Computed properties of Co3NiPt4Se16 (P1)

This crystal was built from CoPtSe4 (P2/m) by rearranging the Co and Pt atoms into a pattern of space group P1, then replacing 25% of the Co by Ni in an ordered pattern.

The DFT code relaxed the cell in r2SCAN+rVV10, with the DFT code's soft PAW datasets, plane waves to 500 eV, Gaussian smearing of 0.1 eV. That geometry also served for the hybrid HSE06.

Computing times, on virtual CPUs of a shared AMD EPYC server
Method | k-points | One run
r2SCAN+rVV10 | 5×5×4 | 3.5 min on 8 CPUs
r2SCAN | 5×5×4 | 3.8 min on 4 CPUs
HSE06 | 5×5×4 | 4.1 min on 16 CPUs
One run is the wall time to compute the 24-atom cell from scratch, at fixed geometry with those k-points, plus any analysis of its bands, orbitals and charges, which differs between methods.

The properties listed below are for a state with no moment on Co or Ni. HSE06 tends to make a metal's bands too wide and its moments too large, so a GGA is often nearer to measurement. The density of states is a broadened average over interpolated bands, and can be 20% or more from the value at the Fermi level itself.

The crystal is triclinic (P1). Its primitive cell in extended XYZ format, in Å:
24
Lattice="-4.9806 0.0019 -6.3521 5.0666 0.0021 -6.2365 5.0234 -7.268 0.0601" pbc="T T T"
Ni 0.079 -0.007 -12.561
Co 5.075 -3.65 -6.266
Co 5.073 -7.237 -6.261
Co 5.085 -5.456 -9.347
Pt 0.038 -3.639 -6.264
Pt 0.073 -1.784 -9.473
Pt 5.048 -5.457 -3.12
Pt 0.012 -1.825 -3.116
Se 6.324 -7.161 -10.439
Se 1.361 -3.643 -10.601
Se 1.301 -0.007 -4.294
Se 1.295 -3.707 -4.114
Se 3.751 -7.256 -1.967
Se 3.844 -3.728 -8.291
Se 3.861 -7.188 -8.296
Se 3.724 -3.618 -2.054
Se 6.256 -5.446 -7.283
Se 1.309 -1.731 -7.298
Se 1.318 -5.52 -7.293
Se 1.226 -1.844 -0.943
Se 3.854 -5.443 -5.308
Se -1.227 -1.721 -5.293
Se 3.863 -5.514 -11.397
Se 3.841 -1.851 -5.297

Its r2SCAN+rVV10 energy of mixing from CoPtSe4 and NiPtSe4 in the P1 structure is −6 meV/atom.

Formation energy (eV/atom): r2SCAN+rVV10 gives −0.388
Volume per atom (Å³): r2SCAN+rVV10 gives 19.15
Density of states within 0.4 eV of E_F (states/eV per atom): r2SCAN+rVV10 gives 0.29, HSE06 gives 0.21

It has no band gap in r2SCAN+rVV10, and the states at the Fermi level are mainly Se p. It has none in HSE06 either.